Relaxed structures: Hf2TiGeO8

In Hf2TiGeO8, every Ti atom was replaced by Zr, Sn or W. Each began in the structure of Hf2TiGeO8, and the atoms and the lattice relaxed within its symmetry.

Hf2ZrGeO8 (P2), relaxed in r2SCAN (VASP):
{"group": "P2", "cell": {"a": 5.514, "b": 5.526, "c": 5.836, "beta": 118.02}, "sites": [["Ge", "1d", 0.5, 0.1254, 0.5], ["Hf", "1b", 0, 0.6241, 0.5], ["Hf", "1c", 0.5, 0.3704, 0], ["O", "2e", 0.2008, 0.6232, 0.8996], ["O", "2e", 0.2208, 0.8862, 0.424], ["O", "2e", 0.2984, 0.3634, 0.5799], ["O", "2e", 0.312, 0.1267, 0.122], ["Zr", "1a", 0, 0.8812, 0]]}

Hf2ZrGeO8 (P2), relaxed in PBEsol (VASP):
{"group": "P2", "cell": {"a": 5.507, "b": 5.518, "c": 5.838, "beta": 117.98}, "sites": [["Ge", "1d", 0.5, 0.1254, 0.5], ["Hf", "1b", 0, 0.6244, 0.5], ["Hf", "1c", 0.5, 0.3707, 0], ["O", "2e", 0.2004, 0.6235, 0.8992], ["O", "2e", 0.2193, 0.8856, 0.4221], ["O", "2e", 0.2987, 0.3639, 0.5815], ["O", "2e", 0.3115, 0.1264, 0.1214], ["Zr", "1a", 0, 0.8806, 0]]}

Hf2SnGeO8 (P2), relaxed in PBEsol (VASP):
{"group": "P2", "cell": {"a": 5.525, "b": 5.534, "c": 5.761, "beta": 118.11}, "sites": [["Ge", "1d", 0.5, 0.1194, 0.5], ["Hf", "1b", 0, 0.6192, 0.5], ["Hf", "1c", 0.5, 0.3756, 0], ["O", "2e", 0.2035, 0.6274, 0.9057], ["O", "2e", 0.2186, 0.8828, 0.4205], ["O", "2e", 0.2974, 0.3618, 0.5815], ["O", "2e", 0.3102, 0.1279, 0.1178], ["Sn", "1a", 0, 0.886, 0]]}

Hf2WGeO8 (P2), relaxed in PBEsol (VASP):
{"group": "P2", "cell": {"a": 5.639, "b": 5.635, "c": 5.702, "beta": 115.14}, "sites": [["Ge", "1a", 0, 0.1252, 0], ["Hf", "1b", 0, 0.3955, 0.5], ["Hf", "1c", 0.5, 0.6057, 0], ["O", "2e", 0.1961, 0.377, 0.8978], ["O", "2e", 0.239, 0.1204, 0.4535], ["O", "2e", 0.2906, 0.6328, 0.5714], ["O", "2e", 0.3295, 0.8575, 0.1322], ["W", "1d", 0.5, 0.8982, 0.5]]}

Hf2ZrGeO8 (P2), held on the lattice of Hf2TiGeO8, relaxed in r2SCAN (VASP):
{"group": "P2", "cell": {"a": 5.428, "b": 5.445, "c": 5.692, "beta": 118.07}, "sites": [["Ge", "1b", 0, 0.8729, 0.5], ["Hf", "1c", 0.5, 0.6323, 0], ["Hf", "1d", 0.5, 0.3737, 0.5], ["O", "2e", 0.1915, 0.8751, 0.8802], ["O", "2e", 0.2069, 0.1114, 0.4304], ["O", "2e", 0.2772, 0.6351, 0.5734], ["O", "2e", 0.298, 0.3785, 0.0952], ["Zr", "1a", 0, 0.1208, 0]]}

Hf2ZrGeO8 (P2), held on the lattice of Hf2TiGeO8, relaxed in PBEsol (VASP):
{"group": "P2", "cell": {"a": 5.42, "b": 5.435, "c": 5.701, "beta": 118.02}, "sites": [["Ge", "1b", 0, 0.8729, 0.5], ["Hf", "1c", 0.5, 0.6318, 0], ["Hf", "1d", 0.5, 0.3736, 0.5], ["O", "2e", 0.1916, 0.8754, 0.8806], ["O", "2e", 0.2062, 0.1119, 0.4283], ["O", "2e", 0.2785, 0.6348, 0.5752], ["O", "2e", 0.2981, 0.3782, 0.096], ["Zr", "1a", 0, 0.1211, 0]]}
